Relaxed structures: Zn2VO4

In Zn2VO4, one Zn atom in 8 (6-fold site) was replaced by Cu or Ga. All runs used one cell of 28 atoms, in which the atoms and the lattice relaxed.

Zn2VO4 (Imma), spin-polarized, relaxed in r2SCAN+D3(BJ):
{"group": "Imma", "cell": {"a": 5.896, "b": 5.945, "c": 8.352}, "sites": [["O", "8h", 0, 0.0113, 0.7761], ["O", "8i", 0.2227, 0.25, 0.0036], ["V", "4a", 0, 0, 0], ["Zn", "4d", 0.25, 0.25, 0.75], ["Zn", "4e", 0, 0.25, 0.3672]]}

Zn2VO4 (Imma), spin-polarized, relaxed in r2SCAN50:
{"group": "Imma", "cell": {"a": 5.867, "b": 5.913, "c": 8.285}, "sites": [["O", "8h", 0, 0.0107, 0.7789], ["O", "8i", 0.2212, 0.25, 0.0021], ["V", "4a", 0, 0, 0], ["Zn", "4d", 0.25, 0.25, 0.75], ["Zn", "4e", 0, 0.25, 0.3662]]}

Cu substituting for Zn (6-fold site) in Zn2VO4 (Imma), 1 in 8, spin-polarized, relaxed in r2SCAN (doubtful):
{"group": "P2/m", "cell": {"a": 5.859, "b": 5.887, "c": 8.548, "beta": 90.36}, "sites": [["Cu", "1d", 0.5, 0, 0], ["O", "2m", 0.026, 0, 0.2522], ["O", "2m", 0.4711, 0, 0.2656], ["O", "2n", 0.0286, 0.5, 0.2423], ["O", "2n", 0.4765, 0.5, 0.2469], ["O", "4o", 0.2466, 0.2629, 0.472], ["O", "4o", 0.2581, 0.2342, 0.0283], ["V", "4o", 0.2538, 0.2484, 0.2511], ["Zn", "1a", 0, 0, 0], ["Zn", "1f", 0, 0.5, 0.5], ["Zn", "1h", 0.5, 0.5, 0.5], ["Zn", "2m", 0.2455, 0, 0.6129], ["Zn", "2n", 0.2502, 0.5, 0.8873]]}

Cu substituting for Zn (6-fold site) in Zn2VO4 (Imma), 1 in 8, spin-polarized, relaxed in PBEsol:
{"group": "P2/m", "cell": {"a": 5.854, "b": 5.735, "c": 8.678, "beta": 90.27}, "sites": [["Cu", "1d", 0.5, 0, 0], ["O", "2m", 0.0186, 0, 0.251], ["O", "2m", 0.4793, 0, 0.2667], ["O", "2n", 0.0293, 0.5, 0.2456], ["O", "2n", 0.4763, 0.5, 0.2463], ["O", "4o", 0.2476, 0.2622, 0.4677], ["O", "4o", 0.254, 0.2371, 0.0314], ["V", "4o", 0.2549, 0.2408, 0.2474], ["Zn", "1a", 0, 0, 0], ["Zn", "1f", 0, 0.5, 0.5], ["Zn", "1h", 0.5, 0.5, 0.5], ["Zn", "2m", 0.2425, 0, 0.6074], ["Zn", "2n", 0.248, 0.5, 0.8844]]}

Cu substituting for Zn (6-fold site) in Zn2VO4 (Imma), 1 in 8, spin-polarized, relaxed in r2SCAN+D3(BJ) (doubtful):
{"group": "P2/m", "cell": {"a": 5.84, "b": 5.868, "c": 8.519, "beta": 90.37}, "sites": [["Cu", "1d", 0.5, 0, 0], ["O", "2m", 0.0257, 0, 0.2519], ["O", "2m", 0.4717, 0, 0.2652], ["O", "2n", 0.0282, 0.5, 0.2427], ["O", "2n", 0.477, 0.5, 0.247], ["O", "4o", 0.2466, 0.2626, 0.4724], ["O", "4o", 0.2581, 0.2345, 0.0279], ["V", "4o", 0.2539, 0.2484, 0.2511], ["Zn", "1a", 0, 0, 0], ["Zn", "1f", 0, 0.5, 0.5], ["Zn", "1h", 0.5, 0.5, 0.5], ["Zn", "2m", 0.2453, 0, 0.6132], ["Zn", "2n", 0.25, 0.5, 0.887]]}

Ga substituting for Zn (6-fold site) in Zn2VO4 (Imma), 1 in 8, spin-polarized, relaxed in r2SCAN:
{"group": "P2/m", "cell": {"a": 5.926, "b": 5.932, "c": 8.384, "beta": 90.13}, "sites": [["Ga", "1d", 0.5, 0, 0], ["O", "2m", 0.0271, 0, 0.7488], ["O", "2m", 0.4821, 0, 0.7614], ["O", "2n", 0.0276, 0.5, 0.7575], ["O", "2n", 0.4699, 0.5, 0.7525], ["O", "4o", 0.2501, 0.2588, 0.5242], ["O", "4o", 0.2612, 0.2302, 0.9793], ["V", "4o", 0.2479, 0.2496, 0.7468], ["Zn", "1a", 0, 0, 0], ["Zn", "1f", 0, 0.5, 0.5], ["Zn", "1h", 0.5, 0.5, 0.5], ["Zn", "2m", 0.2512, 0, 0.378], ["Zn", "2n", 0.2542, 0.5, 0.1159]]}

Ga substituting for Zn (6-fold site) in Zn2VO4 (Imma), 1 in 8, spin-polarized, relaxed in PBEsol:
{"group": "P2/m", "cell": {"a": 5.915, "b": 5.746, "c": 8.572, "beta": 90.16}, "sites": [["Ga", "1d", 0.5, 0, 0], ["O", "2m", 0.0185, 0, 0.7503], ["O", "2m", 0.487, 0, 0.7614], ["O", "2n", 0.026, 0.5, 0.756], ["O", "2n", 0.4703, 0.5, 0.752], ["O", "4o", 0.2508, 0.258, 0.5273], ["O", "4o", 0.2602, 0.2317, 0.977], ["V", "4o", 0.2479, 0.2443, 0.7475], ["Zn", "1a", 0, 0, 0], ["Zn", "1f", 0, 0.5, 0.5], ["Zn", "1h", 0.5, 0.5, 0.5], ["Zn", "2m", 0.2525, 0, 0.3814], ["Zn", "2n", 0.2539, 0.5, 0.1171]]}

Ga substituting for Zn (6-fold site) in Zn2VO4 (Imma), 1 in 8, spin-polarized, relaxed in r2SCAN+D3(BJ):
{"group": "P2/m", "cell": {"a": 5.907, "b": 5.91, "c": 8.361, "beta": 90.11}, "sites": [["Ga", "1d", 0.5, 0, 0], ["O", "2m", 0.0265, 0, 0.7489], ["O", "2m", 0.4825, 0, 0.7615], ["O", "2n", 0.0269, 0.5, 0.7571], ["O", "2n", 0.4703, 0.5, 0.7524], ["O", "4o", 0.2502, 0.2586, 0.5238], ["O", "4o", 0.2611, 0.2304, 0.9795], ["V", "4o", 0.2479, 0.2495, 0.7468], ["Zn", "1a", 0, 0, 0], ["Zn", "1f", 0, 0.5, 0.5], ["Zn", "1h", 0.5, 0.5, 0.5], ["Zn", "2m", 0.2513, 0, 0.3778], ["Zn", "2n", 0.254, 0.5, 0.1162]]}

Ga substituting for Zn (6-fold site) in Zn2VO4 (Imma), 1 in 8, spin-polarized, relaxed in HSE06:
{"group": "P2/m", "cell": {"a": 5.941, "b": 5.943, "c": 8.375, "beta": 90.24}, "sites": [["Ga", "1d", 0.5, 0, 0], ["O", "2m", 0.0288, 0, 0.749], ["O", "2m", 0.48, 0, 0.7609], ["O", "2n", 0.0297, 0.5, 0.7586], ["O", "2n", 0.4685, 0.5, 0.7523], ["O", "4o", 0.2501, 0.2584, 0.5262], ["O", "4o", 0.2619, 0.23, 0.978], ["V", "4o", 0.2475, 0.2502, 0.7471], ["Zn", "1a", 0, 0, 0], ["Zn", "1f", 0, 0.5, 0.5], ["Zn", "1h", 0.5, 0.5, 0.5], ["Zn", "2m", 0.2511, 0, 0.3782], ["Zn", "2n", 0.2551, 0.5, 0.1153]]}

Ga substituting for Zn (6-fold site) in Zn2VO4 (Imma), 1 in 8, spin-polarized, relaxed in r2SCAN50:
{"group": "P2/m", "cell": {"a": 5.85, "b": 5.744, "c": 8.495, "beta": 90.24}, "sites": [["Ga", "1d", 0.5, 0, 0], ["O", "2m", 0.0286, 0, 0.7513], ["O", "2m", 0.4829, 0, 0.7617], ["O", "2n", 0.0244, 0.5, 0.7533], ["O", "2n", 0.4718, 0.5, 0.7516], ["O", "4o", 0.2508, 0.2592, 0.5279], ["O", "4o", 0.2624, 0.231, 0.9787], ["V", "4o", 0.2499, 0.2509, 0.749], ["Zn", "1a", 0, 0, 0], ["Zn", "1f", 0, 0.5, 0.5], ["Zn", "1h", 0.5, 0.5, 0.5], ["Zn", "2m", 0.2501, 0, 0.3845], ["Zn", "2n", 0.2522, 0.5, 0.1148]]}
